Monoclinic MgZnHg2Se4 from first principles

This crystal was built from CdHgSe2 (Cm) by replacing 50% of the Cd by Zn in an ordered pattern, then replacing Cd by Mg.

How was it computed?
The geometry is from r2SCAN (VASP, 450 eV cutoff) under symmetry constraints. Single-point runs followed with the hybrid HSE06 (VASP). Values from PBEsol (VASP) follow a separate relaxation.

Computing times, on virtual CPUs of a shared Intel Xeon server
Method | k-points | One run
r2SCAN (VASP) | 6×6×4 | 3.7 min on 8 CPUs
PBEsol (VASP) | 6×6×4 | 3.8 min on 1 CPU
CAM-B3LYP (VASP) | 4×4×2 | 3.7 min on 16 CPUs
HSE06 (VASP) | 4×4×2 | 3.1 min on 16 CPUs
One run is the wall time to compute the 8-atom cell from scratch, at fixed geometry with those k-points, plus any analysis of its bands, orbitals and charges, which differs between methods.

Spin-orbit coupling is left out of the properties listed below, though the crystal holds Hg. Optical values are for the mean permittivity over polarisations, from direct transitions, broadened by 0.1 eV or more, and lack excitons, local fields and phonons. They have a k-mesh of their own (10×10×6), which can leave them a few per cent off. For HSE06 they come from the transitions of r2SCAN, all moved by the difference between the direct gaps, which can jump by a few tenths of an eV where that gap changes its k-point or its bands. The onset of absorption is not the band gap. In tests on known crystals, it was typically 23% too low in PBEsol and 8% too low in r2SCAN, but 9% too high with the hybrid HSE06.

Where are the atoms?
The crystal is monoclinic (Cm). Its primitive cell in fractional coordinates:
a, b, c = 7.338, 7.338, 7.331 Å; α, β, γ = 99.43°, 99.43°, 33.55°
Se 0.1947 0.1947 0.0699
Se 0.4398 0.4398 0.7966
Se 0.6743 0.6743 0.5406
Se 0.9383 0.9383 0.3351
Zn 0.4979 0.4979 0.4988
Mg 0.7523 0.7523 0.2486
Hg 0.0006 0.0006 0.0096
Hg 0.2468 0.2468 0.737

What does the calculation predict?
Property | Method and value
Band gap (eV) | r2SCAN gives 0.62, HSE06 gives 1.12, PBEsol gives 0.17
Formation energy (eV/atom) | r2SCAN gives −0.683, PBEsol gives −0.553
Volume per atom (Å³) | r2SCAN gives 26.87, PBEsol gives 26.46
Onset of strong absorption (10 per μm), in eV | r2SCAN gives 2.08, HSE06 gives 2.37, PBEsol gives 1.75

In r2SCAN the gap is direct; the valence edge is mainly Se p; the conduction edge is mainly Hg s and Se s. CAM-B3LYP typically makes a semiconductor's gap 2.5 eV too wide. The hybrid CAM-B3LYP in the program VASP disagrees on the band gap, giving 3.63 eV.

What is known of its stability?
At 0 K, the machine-learned potential PET-OMat-S finds no imaginary vibration in a supercell of 64 atoms.